Relaxed structures: K2ThSnSe4

One point defect at a time was put into K2ThSnSe4: Th-on-K antisite (site 2 of 2); Th vacancy; H interstitial. The perfect cell has 32 atoms. Its lattice was held, and the atoms relaxed.

K2ThSnSe4 (P2/m), relaxed in PBEsol:
{"group": "P2/m", "cell": {"a": 7.545, "b": 4.316, "c": 7.84, "beta": 107.99}, "sites": [["K", "1a", 0, 0, 0], ["K", "1e", 0.5, 0.5, 0], ["Se", "2m", 0.2281, 0, 0.7092], ["Se", "2n", 0.2501, 0.5, 0.2901], ["Sn", "1g", 0.5, 0, 0.5], ["Th", "1f", 0, 0.5, 0.5]]}

A neutral Th-on-K antisite (site 2 of 2) in K2ThSnSe4 (P2/m), 32-atom cell, spin-polarized, relaxed in r2SCAN:
{"group": "C2/m", "cell": {"a": 15.232, "b": 17.461, "c": 9.143, "beta": 124.4}, "sites": [["K", "2b", 0, 0.5, 0], ["K", "4g", 0, 0.2538, 0], ["K", "8j", 0.2467, 0.3738, 0.9966], ["Se", "4i", 0.2316, 0, 0.7063], ["Se", "4i", 0.2479, 0, 0.2584], ["Se", "8j", 0.0068, 0.1168, 0.2564], ["Se", "8j", 0.0099, 0.3726, 0.2998], ["Se", "8j", 0.2288, 0.2443, 0.7094], ["Sn", "8j", 0.2492, 0.1263, 0.5014], ["Th", "2a", 0, 0, 0], ["Th", "2c", 0, 0, 0.5], ["Th", "2d", 0, 0.5, 0.5], ["Th", "4h", 0, 0.2371, 0.5]]}

A neutral Th-on-K antisite (site 2 of 2) in K2ThSnSe4 (P2/m), 32-atom cell, spin-polarized, relaxed in PBEsol:
{"group": "C2/m", "cell": {"a": 15.09, "b": 17.263, "c": 9.048, "beta": 124.49}, "sites": [["K", "2b", 0, 0.5, 0], ["K", "4g", 0, 0.2532, 0], ["K", "8j", 0.2467, 0.3739, 0.9976], ["Se", "4i", 0.2313, 0, 0.7054], ["Se", "4i", 0.2481, 0, 0.2599], ["Se", "8j", 0.0075, 0.1166, 0.2576], ["Se", "8j", 0.0104, 0.3721, 0.3009], ["Se", "8j", 0.2293, 0.2452, 0.7093], ["Sn", "8j", 0.2492, 0.1265, 0.4991], ["Th", "2a", 0, 0, 0], ["Th", "2c", 0, 0, 0.5], ["Th", "2d", 0, 0.5, 0.5], ["Th", "4h", 0, 0.2369, 0.5]]}

A neutral Th vacancy in K2ThSnSe4 (P2/m), 32-atom cell, relaxed in r2SCAN:
{"group": "P-1", "cell": {"a": 9.143, "b": 11.586, "c": 11.586, "alpha": 97.8, "beta": 111.8, "gamma": 111.8}, "sites": [["K", "1a", 0, 0, 0], ["K", "1g", 0, 0.5, 0.5], ["K", "2i", 0.0094, 0.271, 0.7406], ["K", "2i", 0.0124, 0.8841, 0.6215], ["K", "2i", 0.0133, 0.3489, 0.1175], ["Se", "2i", 0.2673, 0.8785, 0.1533], ["Se", "2i", 0.2677, 0.5401, 0.9952], ["Se", "2i", 0.2753, 0.608, 0.3649], ["Se", "2i", 0.2781, 0.1457, 0.8671], ["Se", "2i", 0.2908, 0.2395, 0.285], ["Se", "2i", 0.2944, 0.3796, 0.6289], ["Se", "2i", 0.3087, 0.7761, 0.728], ["Se", "2i", 0.3213, 0.0185, 0.5133], ["Sn", "2i", 0.4617, 0.094, 0.3456], ["Sn", "2i", 0.4985, 0.6593, 0.8926], ["Th", "1h", 0.5, 0.5, 0.5], ["Th", "2i", 0.4883, 0.7412, 0.2394]]}

A neutral Th vacancy in K2ThSnSe4 (P2/m), 32-atom cell, relaxed in PBEsol:
{"group": "P-1", "cell": {"a": 9.048, "b": 11.464, "c": 11.464, "alpha": 97.69, "beta": 111.88, "gamma": 111.88}, "sites": [["K", "1a", 0, 0, 0], ["K", "1g", 0, 0.5, 0.5], ["K", "2i", 0.0017, 0.3536, 0.1209], ["K", "2i", 0.0072, 0.2675, 0.7411], ["K", "2i", 0.0116, 0.8823, 0.6239], ["Se", "2i", 0.2695, 0.8789, 0.1519], ["Se", "2i", 0.2751, 0.5293, 0.0025], ["Se", "2i", 0.2781, 0.1471, 0.8689], ["Se", "2i", 0.2805, 0.6152, 0.3709], ["Se", "2i", 0.2913, 0.2452, 0.2802], ["Se", "2i", 0.2962, 0.3828, 0.632], ["Se", "2i", 0.3076, 0.7724, 0.7304], ["Se", "2i", 0.3188, 0.019, 0.5123], ["Sn", "2i", 0.466, 0.0979, 0.348], ["Sn", "2i", 0.4963, 0.3509, 0.11], ["Th", "1h", 0.5, 0.5, 0.5], ["Th", "2i", 0.4901, 0.7428, 0.2398]]}

A neutral H interstitial in K2ThSnSe4 (P2/m), 32-atom cell, spin-polarized, relaxed in r2SCAN:
33
Lattice="5.1685 0 7.5418 -7.6162 8.7306 0.0035 -7.6162 -8.7306 0.0035" pbc="T T T"
Se -2.56 -4.345 2.15
Se -6.424 -2.183 2.1
Se -2.56 -0.02 2.15
Se -6.49 6.548 2.132
Se -6.456 -6.513 2.166
Se -10.092 -0.019 2.185
Se -6.456 2.148 2.166
Se -2.475 4.384 2.181
Th -1.286 -2.183 3.719
Th -8.921 2.202 3.709
Th -1.305 2.163 3.705
Sn -5.042 4.395 3.74
Sn -5.042 8.701 3.74
Sn -5.159 -4.359 3.77
Sn -5.159 -0.006 3.77
Th -8.763 -2.183 3.852
H -6.922 -2.183 4.833
Se -3.733 -6.511 5.302
Se -3.72 -2.183 5.317
Se -0.073 -0.029 5.296
Se -3.733 2.145 5.302
Se -7.69 4.394 5.299
Se -7.685 0.207 5.383
Se -0.068 4.158 5.379
Se -3.661 6.548 5.365
K -6.335 -2.183 7.438
K -2.513 -4.361 7.501
K 1.317 -2.183 7.462
K -2.513 -0.004 7.501
K 5.098 0.035 7.52
K 1.301 2.142 7.53
K -6.316 2.224 7.533
K -2.519 4.33 7.523

A neutral H interstitial in K2ThSnSe4 (P2/m), 32-atom cell, spin-polarized, relaxed in PBEsol:
33
Lattice="5.1237 0 7.457 -7.5448 8.6313 -0.0002 -7.5448 -8.6313 -0.0002" pbc="T T T"
Se -6.395 -6.456 2.138
Se -2.528 -4.304 2.135
Se -6.37 -2.158 2.108
Se -10.015 -0.018 2.147
Se -2.528 -0.011 2.135
Se -6.395 2.14 2.138
Se -2.47 4.333 2.147
Se -6.431 6.473 2.121
Sn -5.077 -4.317 3.717
Th -1.278 -2.158 3.687
Sn -5.077 0.001 3.717
Sn 2.523 -0.021 3.699
Th -8.829 2.162 3.666
Th -1.284 2.154 3.666
Sn -5.022 4.337 3.698
Th -8.735 -2.158 3.765
H -6.819 -2.158 4.709
Se -3.682 -6.45 5.247
Se -0.065 -0.015 5.238
Se -3.682 2.135 5.247
Se -7.61 4.331 5.238
Se -3.696 -2.158 5.259
Se -7.592 0.132 5.3
Se -0.048 4.184 5.3
Se -3.646 6.473 5.296
K -2.483 -4.314 7.42
K -6.274 -2.158 7.377
K 1.303 -2.158 7.389
K -2.483 -0.001 7.42
K 5.056 0.021 7.434
K 1.292 2.134 7.436
K -6.252 2.182 7.436
K -2.489 4.295 7.434
